PbWS2Se2 (P-3m1)

This crystal was modelled from SnMoS2Se2 (P-3m1; itself made from SnSe2 by substitution) by replacing Mo by W, then replacing Sn by Pb.

How was it computed?
We optimised the atoms and lattice with plane-wave r2SCAN+rVV10 in VASP, keeping the symmetry. We then ran the hybrid HSE06 (VASP) on the result. For comparison we relaxed it with rev-vdW-DF2 (VASP) and vdW-DF3-opt1 (Quantum ESPRESSO).

Computing times, on virtual CPUs of a shared AMD EPYC server
Method | k-points | One run
r2SCAN+rVV10 (VASP) | 13×13×3 | not given
rev-vdW-DF2 (VASP) | 13×13×3 | not given
vdW-DF3-opt1 (Quantum ESPRESSO) | 13×13×3 | 2.7 min on 8 CPUs
SCAN (VASP) | 13×13×3 | not given
HSE06 (VASP) | 14×14×4 | not given
One run is the wall time to compute the 6-atom cell from scratch, at fixed geometry with those k-points, plus any analysis of its bands, orbitals and charges, which differs between methods. HSE06 (VASP) takes its exact exchange from every second k-point along each axis.

A machine-learned potential finds that this structure, once disturbed, distorts and gains at least 76 meV per atom. The formation energy's elemental references include the S8 molecule. HSE06 tends to make a metal's bands too wide and its moments too large, so a GGA is often nearer to measurement. vdW-DF3-opt1 is a nonlocal van der Waals functional of the third generation, whose exchange and kernel were fitted together to molecular dimers. The density of states is a broadened average over interpolated bands, and can be 20% or more from the value at the Fermi level itself.

Where are the atoms?
The crystal is trigonal (P-3m1). Its primitive cell in POSCAR format:
PbWS2Se2
1.0
3.5961 0 0
-1.7981 3.1143 0
0 0 12.065
S Se W Pb
2 2 1 1
Direct
0.3333 0.6667 0.1346
0.6667 0.3333 0.8654
0.6667 0.3333 0.3725
0.3333 0.6667 0.6275
0 0 0.5
0 0 0

What does the calculation predict?
Formation energy (eV/atom): r2SCAN+rVV10 gives −0.159, rev-vdW-DF2 gives −0.117, vdW-DF3-opt1 gives −0.140
Volume per atom (Å³): r2SCAN+rVV10 gives 22.52, rev-vdW-DF2 gives 22.23, vdW-DF3-opt1 gives 21.86
Density of states at E_F (states/eV per atom): r2SCAN+rVV10 gives 0.36, HSE06 gives 0.27, rev-vdW-DF2 gives 0.43, vdW-DF3-opt1 gives 0.42

It has no band gap in r2SCAN+rVV10, and the states at the Fermi level are mainly W d and S p. It has none in HSE06 either.